Computed properties of Co3Ni5Ge5Si3 (Pm)

Co3Ni5Ge5Si3 was modelled from Ni8Ge5Si3 (Pm; itself made from NiGe by substitution) by replacing 37.5% of the Ni by Co in an ordered pattern.

Method
VASP relaxed the cell in PBE, with PBE PAW potentials (Si, Co, Ni, Ge_d), a 500 eV cutoff, Gaussian smearing of 0.1 eV. A copy was also relaxed with the machine-learned potential SevenNet-0 and r2SCAN (our DFT code).

Computing times, on virtual CPUs of a shared Intel Xeon (Granite Rapids) server
Method | k-points | One run
PBE (VASP) | 6×9×3 | not given
r2SCAN (our DFT code) | 6×9×3 | 2.6 min on 4 CPUs
SevenNet-0 | n/a | under 1 s on 1 CPU
One run is the wall time to compute the 16-atom cell from scratch, at fixed geometry with those k-points, plus any analysis of its bands, orbitals and charges, which differs between methods.

The density of states is a broadened average over interpolated bands, and can be 20% or more from the value at the Fermi level itself. The properties listed below are for a state with no moment on Co or Ni.

Properties
Property | Method and value
Formation energy (eV/atom) | PBE gives −0.359, SevenNet-0 gives −0.376, r2SCAN gives −0.288
Volume per atom (Å³) | PBE gives 12.97, SevenNet-0 gives 12.86, r2SCAN gives 12.59
Bulk modulus (GPa) | SevenNet-0 gives 150
Density of states within 0.4 eV of E_F (states/eV per atom) | PBE gives 0.38, r2SCAN gives 0.31

It has no band gap in PBE, and the states at the Fermi level are mainly Co d and Ni d.

Stability
At 0 K, SevenNet-0 finds no imaginary vibration in a supercell of 64 atoms.

Structure
The crystal is monoclinic (Pm). Its primitive cell in extended XYZ format, in Å:
16
Lattice="5.3029 0 -0.0033 0 3.3444 0 -0.0097 0 11.7013" pbc="T T T"
Si 0.968 1.672 3.423
Si 1.648 0 6.301
Si 4.297 0 8.291
Ni 2.544 0 4.07
Ni 0.021 1.672 1.152
Ni 2.704 1.672 7.602
Ni 5.255 0 10.541
Ni 0.052 1.672 6.989
Co 2.626 1.672 1.861
Co 0.02 0 4.724
Co 2.656 0 9.837
Ge 1.667 0 0.483
Ge 3.676 1.672 5.351
Ge 4.271 0 2.494
Ge 3.606 1.672 11.228
Ge 1.033 1.672 9.238